Relaxed structures: Pb3S2Te

In Pb3S2Te, every Pb atom was replaced by Ge, Cd, Sn or Hg. Each began in the structure of Pb3S2Te, and the atoms and the lattice relaxed within its symmetry.

Cd3S2Te (I4/mmm), unstable to distortion according to a learned potential, relaxed in LDA:
{"group": "I4/mmm", "cell": {"a": 3.95, "c": 16.604}, "sites": [["Cd", "2a", 0, 0, 0], ["Cd", "4e", 0, 0, 0.3236], ["S", "4e", 0, 0, 0.1692], ["Te", "2b", 0, 0, 0.5]]}

Sn3S2Te (I4/mmm), unstable to distortion according to a learned potential, relaxed in LDA:
{"group": "I4/mmm", "cell": {"a": 4.185, "c": 17.582}, "sites": [["S", "4e", 0, 0, 0.1658], ["Sn", "2a", 0, 0, 0], ["Sn", "4e", 0, 0, 0.3247], ["Te", "2b", 0, 0, 0.5]]}

Sn3S2Te (I4/mmm), held on the lattice of Pb3S2Te, relaxed in LDA:
{"group": "I4/mmm", "cell": {"a": 4.286, "c": 18.024}, "sites": [["S", "4e", 0, 0, 0.1684], ["Sn", "2a", 0, 0, 0], ["Sn", "4e", 0, 0, 0.3237], ["Te", "2b", 0, 0, 0.5]]}
